Relaxed structures: Zn2SSe

One point defect at a time was put into strained Zn2SSe: Zn vacancy; Se vacancy. The perfect cell has 32 atoms. Its lattice was held, and the atoms relaxed.

Zn2SSe (C222), under +0.75% of biaxial strain in the (110) plane ({100} on the underlying cubic axes), relaxed in PBE (GPAW):
{"group": "C222", "cell": {"a": 5.527, "b": 5.634, "c": 5.63}, "sites": [["S", "2b", 0, 0.5, 0], ["Se", "2d", 0, 0, 0.5], ["Zn", "4k", 0.25, 0.25, 0.2372]]}

A neutral Zn vacancy in Zn2SSe (C222), under +0.75% of biaxial strain in the (110) plane ({100} on the underlying cubic axes), 32-atom cell, spin-polarized, relaxed in PBE (GPAW):
{"group": "C2", "cell": {"a": 15.784, "b": 11.26, "c": 11.054, "beta": 134.45}, "sites": [["S", "4c", 0.1242, 0.124, 0.2483], ["S", "4c", 0.1246, 0.625, 0.7508], ["S", "4c", 0.1256, 0.1256, 0.7505], ["S", "4c", 0.127, 0.6246, 0.2525], ["Se", "4c", 0.1169, 0.378, 0.0014], ["Se", "4c", 0.1242, 0.3756, 0.4976], ["Se", "4c", 0.1259, 0.8749, 0.5013], ["Se", "4c", 0.1272, 0.8738, 0], ["Zn", "2a", 0, 0.0047, 0], ["Zn", "2b", 0, 0.0068, 0.5], ["Zn", "2b", 0, 0.5067, 0.5], ["Zn", "4c", 0.0026, 0.2449, 0.7564], ["Zn", "4c", 0.0045, 0.7401, 0.2513], ["Zn", "4c", 0.2446, 0.5048, 0.0006], ["Zn", "4c", 0.2474, 0.2442, 0.2445], ["Zn", "4c", 0.2482, 0.7412, 0.2528], ["Zn", "4c", 0.2484, 0.5106, 0.4962]]}

A neutral Se vacancy in Zn2SSe (C222), under +0.75% of biaxial strain in the (110) plane ({100} on the underlying cubic axes), 32-atom cell, relaxed in PBE (GPAW):
{"group": "C2", "cell": {"a": 15.784, "b": 11.26, "c": 11.054, "beta": 134.45}, "sites": [["S", "4c", 0.0003, 0.5039, 0.2531], ["S", "4c", 0.0024, 0.9997, 0.2516], ["S", "4c", 0.2471, 0.5038, 0.7464], ["S", "4c", 0.2484, 0.4985, 0.251], ["Se", "2a", 0, 0.2496, 0], ["Se", "2a", 0, 0.7503, 0], ["Se", "2b", 0, 0.753, 0.5], ["Se", "4c", 0.2347, 0.2588, 0.501], ["Se", "4c", 0.2468, 0.2561, 0.9934], ["Zn", "4c", 0.0811, 0.3739, 0.5004], ["Zn", "4c", 0.1176, 0.385, 0.9916], ["Zn", "4c", 0.1259, 0.8858, 0.0083], ["Zn", "4c", 0.1269, 0.6224, 0.7537], ["Zn", "4c", 0.127, 0.6233, 0.2583], ["Zn", "4c", 0.1312, 0.8756, 0.4997], ["Zn", "4c", 0.1315, 0.1236, 0.2587], ["Zn", "4c", 0.1433, 0.0984, 0.7862]]}
